Relaxed structures from a DFT study of As on N's site in Si3N4 (P31c)

They can include metastable forms and reference structures, such as a clean host or a free molecule. Learned potentials proposed many of the starting structures, and made any amorphous part.

A periodic cell (AsN47Si36, charge -2), relaxed in r2SCAN:
84
Lattice="3.8763 -6.7139 5.6197 -7.7525 0 5.6197 -3.8763 -6.7139 -5.6197" pbc="T T T"
N -3.86 -6.714 -3.992
N -2.643 -8.808 -2.608
N -6.321 -6.642 -2.622
N -2.576 -4.622 -2.592
N -5.336 -9.077 -1.498
N -1.466 -11.12 -1.329
N -8.778 -6.436 -1.266
N -0.991 -6.394 -1.273
N -5.538 -4.394 -1.251
N -1.146 -2.631 -1.296
Si -3.67 -8.418 -1.243
N -3.868 -6.691 -1.201
Si -5.499 -6.128 -1.174
Si -2.53 -5.613 -1.17
Si -6.17 -9.622 -0.025
Si -7.96 -7.282 0.004
Si -5.215 -3.266 0.01
Si -2.307 -2.894 -0.034
Si -1.392 -9.916 0.071
Si -0.29 -7.298 0.056
N -6.324 -6.734 0.211
N -2.665 -4.58 0.199
As -3.63 -9.98 0.348
Si -2.47 -7.961 1.479
N -8.767 -7.008 1.53
N -5.007 -4.1 1.535
N -1.678 -2.299 1.46
Si 0.355 -11.73 1.649
N -1.074 -10.809 1.598
N -5.797 -9.014 1.631
Si -10.297 -7.831 1.624
Si -5.501 -7.306 1.643
N -0.986 -6.914 1.594
N -3.858 -6.776 1.612
Si -3.55 -5.08 1.617
Si -1.622 -0.561 1.624
N -7.726 -4.471 2.477
N 0.009 -4.397 2.623
N -3.881 -11.165 2.653
Si -4.096 -12.86 2.836
Si -2.265 -10.499 2.832
Si -7.956 -6.159 2.814
Si -6.153 -3.834 2.809
Si -9.078 -3.449 2.797
Si -1.414 -3.4 2.777
Si -5.274 -10.134 2.858
Si -0.2 -6.1 2.859
Si 1.617 -3.787 2.875
N -6.494 -11.351 3.024
N -6.309 -6.658 3.02
N 1.441 -6.669 3.042
N -2.63 -4.63 2.993
N -6.521 -2.142 3.027
N -2.571 -8.815 3.068
N -5.018 -9.312 4.366
Si -3.523 -8.408 4.432
N -3.879 -6.72 4.449
N -1.028 -6.39 4.372
Si 2.3 -6.101 4.439
Si -2.571 -5.597 4.436
N -5.575 -4.405 4.354
Si -6.426 -12.319 4.461
Si -5.513 -6.146 4.467
Si -7.422 -1.719 4.451
N -7.721 -8.959 5.308
N 0.005 -8.931 5.308
N -3.9 -2.245 5.321
Si -6.167 -9.602 5.63
Si -0.205 -7.235 5.625
Si -5.223 -3.283 5.632
N -6.488 -11.304 5.848
N -6.343 -6.748 5.839
N 1.439 -6.699 5.82
N -2.77 -4.587 5.802
N -6.51 -2.129 5.837
N -2.623 -8.823 5.855
N -5.559 -9.025 7.166
N -1.017 -7 7.164
N -5.053 -4.09 7.166
Si -2.553 -7.827 7.268
Si -5.523 -7.284 7.262
N -3.881 -6.719 7.276
Si -3.586 -5.009 7.265
N -3.847 -6.743 10.085

A periodic cell (AsN47Si36, charge -4), relaxed in r2SCAN:
84
Lattice="3.8763 -6.7139 5.6197 -7.7525 0 5.6197 -3.8763 -6.7139 -5.6197" pbc="T T T"
N -3.837 -6.734 -4.001
N -6.332 -6.623 -2.644
N -2.552 -4.604 -2.596
N -2.624 -8.802 -2.525
N -5.286 -8.978 -1.471
N -1.407 -11.138 -1.328
N -3.887 -6.618 -1.255
N -8.798 -6.486 -1.27
N -0.997 -6.375 -1.273
N -5.569 -4.353 -1.269
N -1.121 -2.627 -1.282
Si -5.492 -6.1 -1.196
Si -2.552 -5.59 -1.165
Si -3.581 -8.431 -0.95
Si -6.006 -9.648 0.021
Si -7.944 -7.304 0.01
Si -0.246 -7.288 0.02
Si -5.216 -3.246 -0.014
Si -2.293 -2.871 -0.016
Si -1.459 -9.928 0.133
As -3.719 -10.52 0.179
N -6.335 -6.686 0.206
N -2.652 -4.552 0.208
Si -2.631 -8.067 1.244
N -8.761 -7.009 1.54
N -1.042 -6.957 1.5
N -5.002 -4.045 1.532
N -1.661 -2.299 1.482
N -1.055 -10.861 1.624
Si -5.505 -7.258 1.637
Si -3.542 -5.035 1.634
Si -1.602 -0.568 1.636
Si 0.373 -11.752 1.658
N -5.773 -8.968 1.676
Si -10.283 -7.859 1.684
N -3.9 -6.686 1.659
N -7.718 -4.454 2.477
N 0.006 -4.416 2.615
N -3.923 -11.177 2.744
Si -4.108 -12.866 2.844
Si -2.306 -10.502 2.772
Si -7.967 -6.143 2.814
Si -0.257 -6.138 2.788
Si -6.143 -3.815 2.808
Si -9.067 -3.432 2.806
Si -1.37 -3.349 2.838
Si -5.273 -10.106 2.876
N -2.705 -8.827 2.94
Si 1.607 -3.773 2.928
N -6.494 -11.343 3.031
N 1.411 -6.677 3.025
N -6.326 -6.627 3.027
N -2.615 -4.579 3.017
N -6.521 -2.127 3.013
N -1.071 -6.456 4.315
N -5.041 -9.286 4.39
Si -3.542 -8.394 4.38
N -3.89 -6.708 4.447
Si 2.298 -6.11 4.429
Si -2.579 -5.59 4.431
N -5.563 -4.383 4.354
Si -6.424 -12.32 4.464
Si -5.508 -6.124 4.455
Si -7.394 -1.714 4.466
N -7.729 -8.962 5.323
N 0.015 -8.92 5.301
N -3.828 -2.259 5.36
Si -6.187 -9.602 5.64
Si -0.196 -7.213 5.601
Si -5.164 -3.277 5.652
N -2.621 -8.795 5.81
N 1.479 -6.776 5.794
N -6.326 -6.727 5.835
N -2.811 -4.598 5.807
N -6.471 -2.126 5.849
N -6.461 -11.313 5.857
N -1.017 -6.991 7.145
N -5.556 -9.018 7.172
Si -2.554 -7.817 7.241
N -5.064 -4.09 7.19
Si -5.523 -7.28 7.263
N -3.886 -6.715 7.283
Si -3.596 -4.999 7.279
N -3.842 -6.748 10.075

A periodic cell (AsN47Si36, charge -3, atomic moments summing to 0.5 μB), relaxed in r2SCAN:
84
Lattice="3.8763 -6.7139 5.6197 -7.7525 0 5.6197 -3.8763 -6.7139 -5.6197" pbc="T T T"
N -3.848 -6.726 -3.995
N -2.626 -8.804 -2.554
N -6.333 -6.64 -2.629
N -2.56 -4.615 -2.591
N -5.288 -9.038 -1.456
N -1.425 -11.136 -1.33
N -8.797 -6.46 -1.27
N -0.989 -6.377 -1.278
N -5.56 -4.372 -1.263
N -1.135 -2.631 -1.286
N -3.885 -6.651 -1.234
Si -5.497 -6.113 -1.187
Si -2.542 -5.606 -1.164
Si -3.549 -8.413 -1.033
Si -6.126 -9.611 -0.012
Si -7.963 -7.284 0.006
Si -0.266 -7.286 0.031
Si -5.217 -3.258 -0.005
Si -2.297 -2.888 -0.017
Si -1.422 -9.932 0.112
N -6.337 -6.712 0.206
N -2.655 -4.57 0.207
As -3.664 -10.303 0.264
Si -2.549 -8.024 1.315
N -8.769 -7.005 1.534
N -1.018 -6.944 1.54
N -5.002 -4.075 1.531
N -1.669 -2.298 1.479
N -1.057 -10.846 1.617
N -5.786 -8.995 1.642
Si -5.51 -7.282 1.638
N -3.887 -6.742 1.626
Si -3.545 -5.066 1.625
Si -1.613 -0.562 1.633
Si 0.369 -11.746 1.658
Si -10.293 -7.85 1.665
N -7.72 -4.458 2.471
N 0.011 -4.409 2.626
N -3.903 -11.173 2.708
Si -4.105 -12.864 2.841
Si -2.286 -10.491 2.797
Si -7.962 -6.145 2.81
Si -0.232 -6.125 2.817
Si -6.147 -3.823 2.805
Si -9.072 -3.44 2.802
Si -1.384 -3.367 2.823
Si -5.272 -10.117 2.866
Si 1.616 -3.779 2.908
N -6.494 -11.342 3.025
N -2.644 -8.813 2.99
N 1.424 -6.678 3.032
N -6.319 -6.642 3.022
N -2.62 -4.604 3.002
N -6.522 -2.133 3.02
N -1.047 -6.422 4.344
N -5.033 -9.291 4.375
Si -3.53 -8.396 4.398
N -3.882 -6.706 4.447
Si 2.298 -6.11 4.431
Si -2.571 -5.588 4.432
N -5.571 -4.392 4.352
Si -6.432 -12.316 4.46
Si -5.51 -6.132 4.457
Si -7.41 -1.718 4.46
N -7.732 -8.959 5.32
N 0.012 -8.93 5.308
N -3.883 -2.245 5.336
Si -6.18 -9.599 5.634
Si -0.201 -7.23 5.612
Si -5.207 -3.28 5.644
N -2.62 -8.804 5.828
N -6.334 -6.737 5.832
N 1.454 -6.728 5.811
N -2.778 -4.582 5.805
N -6.5 -2.13 5.849
N -6.478 -11.306 5.852
N -5.556 -9.02 7.167
N -1.019 -6.994 7.151
N -5.059 -4.089 7.176
Si -2.555 -7.821 7.253
Si -5.523 -7.28 7.26
N -3.883 -6.713 7.274
Si -3.59 -5 7.27
N -3.847 -6.749 10.08

A periodic cell (AsN47Si36, charge -1, atomic moments summing to 0.4 μB), relaxed in r2SCAN:
84
Lattice="3.8763 -6.7139 5.6197 -7.7525 0 5.6197 -3.8763 -6.7139 -5.6197" pbc="T T T"
N -3.856 -6.737 -3.99
N -2.643 -8.827 -2.627
N -6.321 -6.649 -2.617
N -2.57 -4.625 -2.582
N -5.299 -9.138 -1.465
N -1.449 -11.192 -1.381
Si -3.701 -8.373 -1.332
N -8.777 -6.411 -1.272
N -1 -6.395 -1.273
N -1.153 -2.628 -1.295
N -3.887 -6.671 -1.213
Si -5.514 -6.106 -1.174
Si -2.534 -5.611 -1.151
N -5.544 -4.378 -1.246
Si -1.227 -10.135 -0.001
Si -6.229 -9.578 -0.042
Si -7.974 -7.258 -0.003
Si -5.223 -3.249 0.014
Si -2.31 -2.89 -0.029
Si -0.299 -7.279 0.056
N -6.333 -6.729 0.206
N -2.67 -4.575 0.21
As -3.345 -9.692 0.371
N -8.777 -7.005 1.524
N -5.018 -4.078 1.536
N -1.678 -2.307 1.473
N -1.067 -10.864 1.605
N -5.717 -9.018 1.569
Si -10.294 -7.845 1.607
Si -2.511 -7.833 1.586
Si -5.516 -7.292 1.64
N -0.979 -6.94 1.615
Si -3.568 -5.037 1.63
Si -1.624 -0.568 1.627
Si 0.376 -11.765 1.672
N -3.894 -6.72 1.654
N -7.73 -4.473 2.476
N -3.865 -11.153 2.634
N 0.016 -4.423 2.612
Si -4.089 -12.845 2.829
Si -2.257 -10.489 2.843
Si -5.255 -10.133 2.836
Si -7.967 -6.158 2.813
Si -6.163 -3.829 2.806
Si 1.619 -3.808 2.842
Si -9.078 -3.448 2.8
Si -1.406 -3.423 2.772
Si -0.188 -6.121 2.878
N -6.49 -11.332 3.02
N -6.33 -6.682 3.024
N 1.438 -6.709 3.037
N -2.632 -4.625 3.003
N -6.524 -2.141 3.029
N -2.57 -8.793 3.097
N -5.576 -4.411 4.344
Si -6.427 -12.314 4.449
N -5.038 -9.296 4.351
N -1.023 -6.38 4.384
Si 2.305 -6.171 4.423
Si -2.566 -5.587 4.445
Si -7.424 -1.73 4.448
Si -3.536 -8.397 4.459
N -3.882 -6.705 4.468
Si -5.523 -6.149 4.461
N -7.752 -8.958 5.338
N 0.002 -8.927 5.313
N -3.93 -2.226 5.305
Si -6.168 -9.592 5.63
Si -0.207 -7.235 5.635
Si -5.24 -3.287 5.617
N -6.525 -11.296 5.838
N -6.354 -6.755 5.836
N 1.444 -6.71 5.82
N -2.701 -4.558 5.812
N -6.522 -2.145 5.834
N -2.633 -8.816 5.868
N -5.041 -4.093 7.144
N -5.55 -9.029 7.158
N -1.017 -6.992 7.168
Si -2.551 -7.82 7.277
Si -5.516 -7.29 7.252
N -3.878 -6.707 7.272
Si -3.566 -5.002 7.256
N -3.833 -6.756 10.082

A periodic cell (AsN47Si36, charge +1, atomic moments summing to 0.6 μB), relaxed in r2SCAN:
84
Lattice="3.8763 -6.7139 5.6197 -7.7525 0 5.6197 -3.8763 -6.7139 -5.6197" pbc="T T T"
N -3.867 -6.757 -3.981
N -2.652 -8.846 -2.631
N -6.325 -6.659 -2.611
N -2.564 -4.625 -2.591
N -1.515 -11.211 -1.379
N -5.234 -9.217 -1.442
Si -3.75 -8.331 -1.421
N -8.768 -6.356 -1.277
N -1.032 -6.427 -1.262
N -1.164 -2.616 -1.298
N -3.902 -6.649 -1.21
Si -5.535 -6.094 -1.168
Si -2.542 -5.586 -1.155
N -5.583 -4.378 -1.223
Si -6.233 -9.57 -0.063
Si -1.049 -10.28 -0.004
Si -0.223 -7.257 0.018
Si -7.982 -7.235 -0.004
Si -5.237 -3.244 0.03
Si -2.322 -2.881 -0.037
N -6.334 -6.725 0.213
N -2.674 -4.568 0.211
As -3.036 -9.304 0.37
N -5.524 -9.02 1.481
N -8.797 -6.989 1.518
N -1.028 -6.983 1.544
N -5.028 -4.069 1.544
N -1.696 -2.311 1.478
N -1.076 -10.886 1.635
Si -10.297 -7.854 1.596
Si -5.512 -7.266 1.637
Si -3.576 -4.986 1.636
Si -1.641 -0.576 1.62
Si 0.366 -11.794 1.699
N -3.895 -6.671 1.695
Si -2.543 -7.735 1.851
N -3.84 -11.136 2.512
N -7.729 -4.485 2.499
N 0.011 -4.458 2.551
Si -1.396 -3.451 2.74
Si -4.084 -12.84 2.802
Si -5.225 -10.139 2.81
Si -7.981 -6.168 2.817
Si -0.206 -6.148 2.833
Si -6.167 -3.819 2.813
Si 1.604 -3.83 2.812
Si -9.07 -3.444 2.802
Si -2.25 -10.506 2.869
N -6.49 -11.301 3.003
N -6.345 -6.723 3.034
N 1.411 -6.737 3.016
N -2.631 -4.623 3.006
N -6.524 -2.137 3.044
N -2.581 -8.813 3.181
N -5.036 -9.326 4.345
N -5.558 -4.412 4.336
Si -6.448 -12.308 4.421
N -1.03 -6.391 4.35
Si 2.276 -6.207 4.409
Si -5.51 -6.142 4.45
Si -2.565 -5.583 4.449
Si -3.563 -8.408 4.534
N -3.878 -6.711 4.483
Si -7.432 -1.729 4.452
N -7.758 -8.943 5.332
N -0.016 -8.933 5.301
N -3.921 -2.209 5.319
Si -6.167 -9.58 5.626
Si -0.222 -7.246 5.621
Si -5.239 -3.284 5.61
N -6.665 -11.266 5.799
N -6.329 -6.747 5.838
N 1.427 -6.718 5.815
N -2.671 -4.546 5.813
N -6.523 -2.15 5.832
N -2.647 -8.825 5.908
N -5.535 -9.038 7.143
N -5.034 -4.095 7.135
N -1.022 -6.985 7.157
Si -3.56 -4.998 7.245
Si -2.547 -7.815 7.299
Si -5.496 -7.298 7.255
N -3.871 -6.699 7.279
N -3.848 -6.753 10.072

A periodic cell (AsN47Si36, charge +3, atomic moments summing to 0.6 μB), relaxed in r2SCAN:
84
Lattice="3.8763 -6.7139 5.6197 -7.7525 0 5.6197 -3.8763 -6.7139 -5.6197" pbc="T T T"
N -3.88 -6.716 -3.949
N -6.34 -6.674 -2.571
N -2.605 -4.561 -2.577
N -2.623 -8.823 -2.503
N -1.624 -11.17 -1.304
N -1.033 -6.375 -1.285
N -5.597 -4.361 -1.279
N -1.159 -2.587 -1.263
N -4.973 -9.313 -1.209
N -3.877 -6.651 -1.167
N -8.784 -6.32 -1.242
Si -5.512 -6.101 -1.147
Si -2.545 -5.549 -1.143
Si -3.482 -8.336 -1.04
Si -0.752 -10.343 -0.09
Si -6.226 -9.539 -0.006
Si -7.987 -7.223 0.03
Si -0.221 -7.209 -0.025
Si -5.223 -3.247 0.013
Si -2.286 -2.885 0.018
N -6.341 -6.71 0.223
N -2.647 -4.554 0.241
As -3.687 -11.112 0.394
N -1.138 -10.822 1.537
N -5.543 -9.001 1.521
Si -2.612 -7.798 1.51
N -8.81 -6.961 1.537
N -1.057 -7.01 1.477
N -5.035 -4.056 1.535
N -1.678 -2.283 1.549
Si -5.513 -7.239 1.649
Si 0.328 -11.763 1.742
Si -10.304 -7.834 1.688
N -3.896 -6.657 1.656
Si -3.563 -4.963 1.655
Si -1.634 -0.566 1.674
N -3.863 -11.186 2.386
N -7.745 -4.447 2.497
N 0.02 -4.467 2.557
Si -4.111 -12.937 2.843
Si -2.236 -10.462 2.824
Si -5.278 -10.101 2.817
Si -0.249 -6.176 2.785
Si -7.974 -6.128 2.81
Si -6.172 -3.798 2.813
Si 1.591 -3.79 2.814
Si -9.075 -3.404 2.825
Si -1.324 -3.41 2.83
N -2.688 -8.816 2.931
N -6.514 -11.286 3.019
N -6.343 -6.684 3.036
N 1.389 -6.734 3.016
N -2.622 -4.548 3.038
N -6.541 -2.112 3.035
N -4.977 -9.353 4.337
N -1.067 -6.436 4.315
N -5.563 -4.375 4.347
Si -6.468 -12.302 4.416
Si -3.525 -8.368 4.412
N -3.884 -6.686 4.445
Si 2.245 -6.216 4.399
Si -5.511 -6.104 4.445
Si -2.579 -5.567 4.43
Si -7.424 -1.711 4.474
N -7.72 -8.888 5.252
N 0.021 -8.947 5.308
N -3.904 -2.193 5.302
Si -6.114 -9.491 5.616
Si -0.273 -7.295 5.606
Si -5.245 -3.252 5.624
N -6.8 -11.183 5.764
N -2.606 -8.777 5.806
N -6.324 -6.726 5.828
N -2.636 -4.541 5.84
N 1.369 -6.635 5.865
N -6.52 -2.107 5.879
N -5.531 -9.009 7.149
Si -5.503 -7.27 7.249
N -1.038 -7.006 7.159
Si -3.572 -4.992 7.247
N -5.028 -4.064 7.156
Si -2.58 -7.823 7.262
N -3.88 -6.685 7.269
N -3.876 -6.726 10.084

A periodic cell (AsN47Si36), relaxed in r2SCAN:
84
Lattice="3.8763 -6.7139 5.6197 -7.7525 0 5.6197 -3.8763 -6.7139 -5.6197" pbc="T T T"
As -3.875 -6.713 -3.986
N -2.525 -8.956 -2.517
N -6.491 -6.763 -2.516
N -2.608 -4.425 -2.516
N -5.009 -9.341 -1.313
N -1.032 -6.381 -1.311
N -5.582 -4.419 -1.312
N -1.673 -11.164 -1.228
Si -3.54 -8.416 -1.199
N -8.828 -6.394 -1.227
Si -5.516 -6.153 -1.198
Si -2.569 -5.574 -1.199
N -1.123 -2.583 -1.228
N -3.875 -6.715 -1.141
Si -1.358 -9.93 -0.04
Si -6.14 -9.614 -0.022
Si -7.917 -7.287 -0.04
Si -0.232 -7.226 -0.021
Si -5.253 -3.304 -0.02
Si -2.349 -2.927 -0.04
N -2.647 -8.804 0.204
N -6.298 -6.733 0.205
N -2.679 -4.606 0.204
N -1.153 -10.592 1.55
N -5.556 -9.027 1.513
N -8.595 -7.131 1.548
N -1.032 -7.015 1.514
N -5.035 -4.099 1.516
N -1.874 -2.418 1.548
Si -2.564 -7.829 1.632
Si -5.497 -7.293 1.632
Si -3.565 -5.021 1.632
Si 0.359 -11.367 1.687
Si -10.021 -8.054 1.687
N -3.876 -6.714 1.658
Si -1.962 -0.722 1.687
N -3.885 -11.179 2.495
N -7.735 -4.473 2.496
N -0.003 -4.492 2.495
Si -4.197 -12.849 2.84
Si -2.325 -10.495 2.806
Si -5.229 -10.133 2.804
Si -7.924 -6.166 2.805
Si -0.238 -6.178 2.804
Si 1.599 -3.926 2.84
Si -6.158 -3.833 2.805
Si -1.375 -3.482 2.805
Si -9.027 -3.368 2.84
N -6.485 -11.316 3.035
N -2.682 -8.823 3.031
N -6.298 -6.694 3.031
N 1.414 -6.675 3.035
N -2.645 -4.627 3.03
N -6.553 -2.152 3.037
N -5.036 -9.277 4.309
N -1.076 -6.439 4.309
N -5.512 -4.428 4.31
Si -3.559 -8.398 4.448
Si -5.49 -6.147 4.448
Si -2.575 -5.599 4.447
Si -6.467 -12.268 4.502
N -3.875 -6.715 4.482
Si 2.23 -6.183 4.502
Si -7.389 -1.693 4.503
N -0.043 -8.981 5.253
N -7.753 -8.899 5.254
N -3.828 -2.263 5.253
Si -6.164 -9.505 5.584
Si -0.314 -7.302 5.585
Si -5.146 -3.337 5.585
N -6.508 -11.166 5.83
N -2.646 -8.846 5.836
N 1.298 -6.769 5.831
N -6.335 -6.713 5.836
N -2.644 -4.585 5.836
N -6.412 -2.207 5.831
N -5.547 -8.987 7.15
N -1.07 -7.028 7.151
N -5.005 -4.127 7.152
Si -2.588 -7.858 7.269
Si -5.509 -7.257 7.269
N -3.875 -6.714 7.257
Si -3.528 -5.028 7.269
N -3.875 -6.714 10.024

A periodic cell (AsN47Si36, charge +2), relaxed in r2SCAN:
84
Lattice="3.8763 -6.7139 5.6197 -7.7525 0 5.6197 -3.8763 -6.7139 -5.6197" pbc="T T T"
As -3.873 -6.714 -3.632
N -2.514 -8.98 -2.519
N -6.518 -6.759 -2.519
N -2.592 -4.403 -2.519
N -3.875 -6.714 -1.574
N -5.021 -9.358 -1.319
N -1.012 -6.382 -1.317
N -5.592 -4.4 -1.319
N -1.676 -11.16 -1.219
Si -3.542 -8.494 -1.224
N -8.824 -6.394 -1.219
Si -5.584 -6.113 -1.224
Si -2.5 -5.535 -1.223
N -1.124 -2.586 -1.219
Si -1.358 -9.909 -0.057
Si -7.899 -7.296 -0.057
Si -2.367 -2.937 -0.057
Si -6.146 -9.629 -0.008
Si -0.215 -7.223 -0.007
Si -5.264 -3.289 -0.007
N -2.649 -8.762 0.183
N -6.261 -6.751 0.184
N -2.714 -4.628 0.184
N -1.177 -10.584 1.539
N -5.572 -9.034 1.525
N -8.577 -7.113 1.538
N -1.018 -7.025 1.525
N -5.034 -4.082 1.527
N -1.87 -2.443 1.538
Si -2.555 -7.817 1.634
Si -5.491 -7.307 1.634
N -3.876 -6.714 1.555
Si -3.581 -5.018 1.634
Si 0.351 -11.28 1.706
Si -9.943 -8.09 1.706
Si -2.034 -0.772 1.706
N -3.901 -11.171 2.492
N -7.721 -4.463 2.493
N -0.003 -4.509 2.492
Si -4.231 -12.83 2.833
Si -2.354 -10.473 2.798
Si -5.247 -10.134 2.82
Si -7.892 -6.152 2.798
Si -0.227 -6.192 2.821
Si 1.599 -3.964 2.833
Si -6.151 -3.816 2.822
Si -1.38 -3.517 2.798
Si -8.994 -3.348 2.833
N -2.699 -8.807 3.029
N -6.276 -6.687 3.029
N -2.651 -4.649 3.03
N -6.495 -11.338 3.073
N 1.439 -6.671 3.072
N -6.57 -2.134 3.073
N -5.039 -9.288 4.323
N -1.063 -6.432 4.324
N -5.522 -4.42 4.324
Si -3.569 -8.397 4.46
N -3.875 -6.715 4.489
Si -5.486 -6.138 4.46
Si -2.572 -5.608 4.461
Si -6.447 -12.263 4.554
Si 2.216 -6.167 4.553
Si -7.395 -1.712 4.554
N -0.049 -8.975 5.254
N -7.747 -8.897 5.254
N -3.83 -2.27 5.254
Si -6.159 -9.5 5.597
Si -0.321 -7.3 5.597
Si -5.145 -3.343 5.598
N -6.515 -11.173 5.874
N -2.658 -8.841 5.851
N 1.307 -6.771 5.874
N -6.325 -6.706 5.851
N -2.642 -4.596 5.851
N -6.416 -2.197 5.874
N -5.553 -8.979 7.16
N -1.075 -7.036 7.161
N -4.995 -4.125 7.162
Si -2.593 -7.861 7.289
Si -5.509 -7.252 7.289
N -3.876 -6.714 7.35
Si -3.524 -5.03 7.289
N -3.875 -6.714 10.37

A periodic cell (AsN47Si36, charge -2), relaxed in r2SCAN:
84
Lattice="3.8763 -6.7139 5.6197 -7.7525 0 5.6197 -3.8763 -6.7139 -5.6197" pbc="T T T"
As -3.697 -6.842 -3.967
N -6.457 -6.732 -2.548
N -2.63 -4.431 -2.542
N -2.633 -8.863 -2.305
N -1.63 -11.12 -1.301
N -5.08 -9.318 -1.27
N -1.027 -6.353 -1.299
N -5.583 -4.408 -1.315
N -1.159 -2.564 -1.273
N -8.815 -6.405 -1.236
Si -5.53 -6.138 -1.197
Si -2.58 -5.567 -1.213
Si -3.632 -8.382 -1.072
N -3.907 -6.672 -1.07
Si -1.403 -9.929 -0.067
Si -6.189 -9.635 0.01
Si -7.945 -7.304 -0.003
Si -0.237 -7.222 -0.022
Si -5.229 -3.306 -0.026
Si -2.331 -2.908 -0.036
N -6.312 -6.741 0.196
N -2.676 -4.587 0.195
N -2.693 -8.814 0.295
N -1.172 -10.639 1.519
N -5.565 -9.021 1.528
N -1.026 -6.979 1.519
N -5.024 -4.098 1.52
N -1.868 -2.391 1.548
Si -5.507 -7.283 1.637
N -8.6 -7.091 1.562
Si -3.546 -5.009 1.634
Si 0.336 -11.452 1.654
Si -2.55 -7.81 1.674
N -3.874 -6.703 1.683
Si -1.861 -0.67 1.658
Si -9.808 -8.372 1.774
N -3.89 -11.177 2.501
N -7.736 -4.456 2.505
N 0.059 -4.422 2.488
Si 1.742 -3.74 2.702
Si -4.175 -12.863 2.832
Si -2.321 -10.499 2.791
Si -5.246 -10.143 2.8
Si -7.931 -6.151 2.802
Si -0.188 -6.108 2.783
Si -6.144 -3.841 2.839
Si -9.06 -3.371 2.814
Si -1.329 -3.445 2.813
N -6.494 -11.335 3.005
N -6.291 -6.665 3.031
N 1.421 -6.703 3.022
N -2.603 -4.621 3.017
N -6.519 -2.167 3.027
N -2.664 -8.824 3.054
N -5.049 -9.281 4.307
N -1.035 -6.422 4.292
N -5.504 -4.416 4.336
Si 2.243 -6.128 4.448
Si -2.543 -5.599 4.434
Si -6.466 -12.276 4.489
Si -3.562 -8.407 4.459
N -3.855 -6.715 4.481
Si -5.476 -6.119 4.459
Si -7.413 -1.685 4.452
N -0.029 -8.967 5.253
N -7.791 -8.895 5.262
N -3.876 -2.298 5.34
Si -6.194 -9.495 5.586
Si -0.264 -7.28 5.569
N -6.518 -11.163 5.806
N -2.633 -8.88 5.824
N -6.328 -6.775 5.798
N 1.338 -6.729 5.807
N -2.575 -4.623 5.842
Si -5.234 -3.357 5.758
N -6.506 -2.21 5.761
N -5.067 -4.59 7.014
N -5.558 -8.986 7.134
N -1.036 -7.045 7.136
Si -5.482 -7.239 7.249
Si -3.498 -5.146 7.221
Si -2.532 -7.919 7.258
N -3.809 -6.824 7.254
N -3.881 -6.7 9.99

A periodic cell (AsN47Si36, charge -1, atomic moments summing to 0.5 μB), relaxed in r2SCAN:
84
Lattice="3.8763 -6.7139 5.6197 -7.7525 0 5.6197 -3.8763 -6.7139 -5.6197" pbc="T T T"
As -3.75 -6.82 -3.977
N -2.527 -8.985 -2.455
N -6.455 -6.74 -2.545
N -2.611 -4.442 -2.536
N -5.027 -9.337 -1.302
N -8.807 -6.383 -1.252
N -1.017 -6.372 -1.314
N -5.574 -4.418 -1.312
N -1.172 -2.549 -1.262
N -1.678 -11.181 -1.213
Si -3.547 -8.425 -1.183
Si -5.493 -6.152 -1.213
Si -2.56 -5.578 -1.211
N -3.861 -6.717 -1.127
Si -1.366 -9.943 -0.035
Si -6.164 -9.603 -0.016
Si -7.905 -7.248 -0.037
Si -0.228 -7.229 -0.028
Si -5.251 -3.307 -0.016
Si -2.352 -2.919 -0.041
N -2.657 -8.818 0.229
N -6.272 -6.728 0.187
N -2.679 -4.603 0.194
N -1.15 -10.634 1.546
N -5.562 -9.017 1.518
N -8.597 -6.97 1.507
N -1.03 -7.016 1.512
N -5.028 -4.092 1.527
Si -2.562 -7.831 1.639
Si -5.497 -7.28 1.632
Si -3.558 -5.018 1.631
N -1.886 -2.421 1.55
Si 0.351 -11.456 1.671
Si -9.799 -8.226 1.685
N -3.869 -6.712 1.664
Si -1.878 -0.71 1.675
N -3.883 -11.173 2.486
N -0.009 -4.495 2.511
N -7.717 -4.426 2.534
Si -4.172 -12.851 2.82
Si -2.316 -10.5 2.801
Si -5.235 -10.135 2.797
Si -0.234 -6.179 2.805
Si -7.915 -6.116 2.797
Si -6.132 -3.809 2.845
Si -1.375 -3.475 2.809
Si -9.051 -3.363 2.829
Si 1.602 -3.939 2.855
N -6.492 -11.315 3.023
N -2.674 -8.826 3.037
N -6.287 -6.657 3.028
N 1.413 -6.692 3.034
N -2.638 -4.633 3.03
N -6.53 -2.132 3.035
N -5.042 -9.283 4.307
N -1.065 -6.439 4.316
N -5.478 -4.402 4.344
Si -6.457 -12.273 4.49
Si -3.563 -8.402 4.45
N -3.87 -6.717 4.482
Si 2.237 -6.189 4.495
Si -5.48 -6.116 4.455
Si -2.57 -5.598 4.452
Si -7.418 -1.687 4.474
N -0.048 -8.98 5.254
N -7.766 -8.905 5.256
N -3.839 -2.238 5.267
Si -6.178 -9.514 5.584
Si -0.291 -7.3 5.589
Si -5.178 -3.291 5.684
N -6.52 -11.176 5.817
N -2.648 -8.858 5.833
N 1.323 -6.776 5.83
N -6.332 -6.726 5.823
N -2.643 -4.583 5.84
N -6.512 -2.238 5.788
N -5.556 -8.989 7.137
N -1.06 -7.026 7.14
N -5.06 -4.287 7.149
N -3.861 -6.745 7.247
Si -2.573 -7.869 7.261
Si -5.505 -7.257 7.259
Si -3.535 -5.059 7.262
N -3.874 -6.704 9.998
